Crystal record: Nb2MoGa2 (P4/mbm)

The starting structure is a calculated one from the Alexandria database (agm002978122).

Method
Our DFT code relaxed the cell in r2SCAN, with our DFT code's soft PAW datasets, plane waves to 500 eV, Gaussian smearing of 0.1 eV. That geometry also served for the hybrid HSE06 (our DFT code). A copy was also relaxed with PBEsol (our DFT code) and the machine-learned potential SevenNet-0.

Computing times, on virtual CPUs of a shared AMD EPYC server
Method | k-points | One run
r2SCAN (our DFT code) | 5×5×9 | 39 s on 1 CPU
r2SCAN (GPAW) | 5×5×9 | not given
PBEsol (our DFT code) | 5×5×9 | 20 s on 1 CPU
MVS (VASP) | 5×5×9 | not given
r2SCAN+SOC (our DFT code) | 5×5×9 | 42 s on 2 CPUs
HISS (our DFT code) | 5×5×9 | 49 s on 6 CPUs
HSE06 (our DFT code) | 5×5×9 | 34 s on 6 CPUs
SevenNet-0 | n/a | under 1 s on 1 CPU
PBEsol+DMFT (w2dynamics) | 10×6×6 | not given
One run is the wall time to compute the 10-atom cell from scratch, at fixed geometry with those k-points, plus any analysis of its bands, orbitals and charges, which differs between methods. DMFT's k-points and times are for primitive cells, which can have fewer atoms, and one run covers its bands and all the iterations of its loop.

HSE06 tends to make a metal's bands too wide and its moments too large, so a GGA is often nearer to measurement. The density of states is a broadened average over interpolated bands, and can be 20% or more from the value at the Fermi level itself.

Structure
The crystal is tetragonal (P4/mbm). Its primitive cell in extended XYZ format, in Å:
10
Lattice="6.7612 0 0 0 6.7612 0 0 0 3.5328" pbc="T T T"
Ga 2.515 5.896 1.766
Ga 4.246 0.865 1.766
Ga 0.865 2.515 1.766
Ga 5.896 4.246 1.766
Nb 1.181 4.562 0
Nb 5.58 2.199 0
Nb 2.199 1.181 0
Nb 4.562 5.58 0
Mo 0 0 1.766
Mo 3.381 3.381 1.766

Properties
Property | r2SCAN | HSE06 | PBEsol | SevenNet-0
Formation energy (eV/atom) | −0.339 | n/a | −0.306 | −0.317
Volume per atom (Å³) | 16.15 | n/a | 15.85 | 16.58
Bulk modulus (GPa) | n/a | n/a | 196 | 172
Density of states at E_F (states/eV per atom) | 0.33 | 0.24 | 0.36 | n/a
Highest phonon at Γ (cm⁻¹) | n/a | n/a | 328 | 259

It has no band gap in r2SCAN, and the states at the Fermi level are mainly Nb d and Mo d. It has none in HISS or HSE06 either. Dynamical mean-field theory (PBEsol+DMFT in w2dynamics; U = 3.2 eV and J = 0.53 eV on Mo d; U = 3 eV and J = 0.48 eV on Nb d) describes the paramagnet at 600 K. Such results depend on U and J. The paramagnet is a Fermi liquid. It has a mass enhancement of 1.1 and no large unscreened d moment.

Stability
At 0 K, PBEsol finds no imaginary vibration at the zone centre, though SevenNet-0 finds it unstable, with imaginary vibration in a supercell of 80 atoms (down to 30i cm⁻¹).